Relaxed structures: LaZnSbO

In LaZnSbO, one O atom in 8 was replaced by N, F or S. All runs used one cell of 32 atoms, in which the atoms and the lattice relaxed.

N substituting for O in LaZnSbO (P4/nmm), 1 in 8, relaxed in PBE (VASP):
{"group": "I-4m2", "cell": {"a": 8.47, "c": 19.701}, "sites": [["La", "8i", 0, 0.2442, 0.0576], ["La", "8i", 0, 0.2508, 0.558], ["N", "2a", 0, 0, 0], ["O", "2b", 0, 0, 0.5], ["O", "4f", 0, 0.5, 0.5019], ["O", "8g", 0.2471, 0.2471, 0.5], ["Sb", "8i", 0, 0.2491, 0.338], ["Sb", "8i", 0, 0.2513, 0.8392], ["Zn", "2c", 0, 0.5, 0.25], ["Zn", "2d", 0, 0.5, 0.75], ["Zn", "4e", 0, 0, 0.2489], ["Zn", "8h", 0.249, 0.251, 0.75]]}

F substituting for O in LaZnSbO (P4/nmm), 1 in 8, relaxed in PBE (VASP):
{"group": "I-4m2", "cell": {"a": 8.583, "c": 18.739}, "sites": [["F", "2a", 0, 0, 0], ["La", "8i", 0, 0.2489, 0.561], ["La", "8i", 0, 0.2624, 0.0644], ["O", "2b", 0, 0, 0.5], ["O", "4f", 0, 0.5, 0.0017], ["O", "8g", 0.2471, 0.2471, 0], ["Sb", "8i", 0, 0.2489, 0.3402], ["Sb", "8i", 0, 0.2492, 0.8411], ["Zn", "2c", 0, 0.5, 0.25], ["Zn", "2d", 0, 0.5, 0.75], ["Zn", "4e", 0, 0, 0.2492], ["Zn", "8h", 0.2491, 0.2509, 0.75]]}

S substituting for O in LaZnSbO (P4/nmm), 1 in 8, relaxed in PBE (VASP):
{"group": "I-4m2", "cell": {"a": 8.612, "c": 19.304}, "sites": [["La", "8i", 0, 0.2462, 0.5586], ["La", "8i", 0, 0.2731, 0.0668], ["O", "2b", 0, 0, 0.5], ["O", "4f", 0, 0.5, 0.0025], ["O", "8g", 0.243, 0.243, 0.5], ["S", "2a", 0, 0, 0], ["Sb", "8i", 0, 0.2439, 0.3362], ["Sb", "8i", 0, 0.2534, 0.8419], ["Zn", "2c", 0, 0.5, 0.25], ["Zn", "2d", 0, 0.5, 0.75], ["Zn", "4e", 0, 0, 0.2428], ["Zn", "8h", 0.2439, 0.2561, 0.75]]}
